Crystal record: PbBe3TeSSe2 (Cm)

PbBe3TeSSe2 was modelled from PbZn3S2Se2 (Cmm2; itself made from CdZn3Se4 by substitution) by replacing 50% of the S by Te in an ordered pattern, then replacing Zn by Be.

How was it computed?
Structure relaxed by r2SCAN in our DFT code. Also run on that structure: the hybrid HSE06 (VASP). Relaxed separately: PBEsol (our DFT code).

Computing times, on virtual CPUs of a shared AMD EPYC server
Method | k-points | One run
r2SCAN (our DFT code) | 4×4×4 | 53 s on 1 CPU
PBEsol (our DFT code) | 4×4×4 | 23 s on 1 CPU
MS2 (VASP) | 4×4×4 | not given
HLE17 (VASP) | 4×4×4 | not given
HSE06 (VASP) | 3×3×3 | not given
HSEsol (our DFT code) | 3×3×3 | 49 s on 1 CPU
One run is the wall time to compute the 8-atom cell from scratch, at fixed geometry with those k-points, plus any analysis of its bands, orbitals and charges, which differs between methods.

Spin-orbit coupling is left out of the properties listed below, though the crystal holds Pb and Te. The formation energy's elemental references include the S8 molecule.

Where are the atoms?
Monoclinic, Cm (No. 8), with a = 7.712 Å, b = 7.984 Å, c = 5.709 Å, β = 98.3°
Te 2a (0.742, 0, 0.749)
S 2a (0.276, 0, 0.678)
Be 4b (0.242, 0.236, 0.495), 2a (0.479, 0, 0.988)
Se 4b (0.471, 0.214, 0.271)
Pb 2a (0.078, 0, 0.053)

Be has 1 S at 2.16 to 2.19, 2 Se at 2.32 to 2.36 and 1 Te at 2.56 to 2.60 Å.

What does the calculation predict?
Band gap (eV): r2SCAN gives 1.70, HSE06 gives 2.00, PBEsol gives 1.30
Formation energy (eV/atom): r2SCAN gives −0.557, PBEsol gives −0.445
Volume per atom (Å³): r2SCAN gives 21.74, PBEsol gives 21.09
Mean static permittivity: r2SCAN gives 12.6, PBEsol gives 13.8
Bulk modulus (GPa): PBEsol gives 59
Harmonic-mean electron mass (m_e): r2SCAN gives 0.459, PBEsol gives 0.418

In r2SCAN the gap is indirect; the valence edge is mainly Se p and S p; the conduction edge is mainly Pb p and Be p. HLE17 in the program VASP disagrees on the harmonic-mean electron mass, giving 0.625 m_e.

What is known of its stability?
At 0 K, r2SCAN finds no imaginary vibration at the zone centre.